Relaxed structures: Lu2CdS4

One point defect at a time was put into Lu2CdS4: S vacancy; S-on-Cd antisite. The perfect cell has 28 atoms. Its lattice was held, and the atoms relaxed.

A neutral S vacancy in Lu2CdS4 (I41/amd), 28-atom cell, relaxed in PBEsol (VASP):
27
Lattice="0 5.4767 5.4767 0 5.4767 -5.4767 -10.9516 0 0" pbc="T T T"
S -4.169 4.24 -4.184
S -9.412 4.094 -3.929
S -9.412 1.548 -1.383
S -4.04 6.916 -1.413
Lu -9.695 4.165 -1.312
S -1.296 4.225 -1.252
Lu -1.422 6.895 -1.315
S -4.169 1.292 -1.236
S -9.658 6.786 -1.229
Cd -5.955 4.702 -0.775
Cd -10.905 0.061 0.061
S -6.738 1.283 1.283
S -9.658 4.247 1.309
S -1.204 6.808 1.331
Lu -6.781 9.569 1.31
Lu -4.071 1.436 1.436
S -4.04 4.063 1.439
Lu -1.422 4.162 1.418
Lu -9.491 6.902 1.425
S -1.413 1.509 1.509
S -6.881 6.997 1.52
Cd -8.232 2.716 2.716
Cd -2.759 8.203 2.726
Lu -4.081 4.074 4.074
S -1.425 4.071 4.071
Lu -6.781 6.787 4.092
S -6.756 4.198 4.198

A neutral S-on-Cd antisite in Lu2CdS4 (I41/amd), 28-atom cell, relaxed in PBEsol (VASP):
28
Lattice="0 5.4767 5.4767 0 5.4767 -5.4767 -10.9516 0 0" pbc="T T T"
S -6.727 6.715 -4.12
Lu -4.105 6.792 -4.116
Lu -6.88 4.042 -4.034
S -9.443 4.002 -3.929
Cd -2.743 2.729 -2.678
S -3.984 6.838 -1.474
S -1.515 9.387 -1.542
S -6.929 3.937 -1.378
Lu -9.559 4.205 -1.377
Lu -4.114 9.491 -1.366
Lu -6.827 1.296 -1.273
S -9.615 1.516 -1.259
S -1.264 4.198 -1.275
Lu -1.332 6.828 -1.347
S -9.653 6.818 -1.221
S -6.761 9.616 -1.221
S -0.419 0.595 -0.408
Cd -5.495 5.445 0.044
S -9.687 4.257 1.308
S -1.296 6.793 1.276
S -4.192 9.625 1.292
S -1.311 1.507 1.354
Lu -1.391 4.182 1.369
Lu -9.61 6.93 1.412
S -4.035 3.96 1.457
S -6.961 6.859 1.562
Cd -8.235 2.778 2.714
S -4.201 6.684 4.209
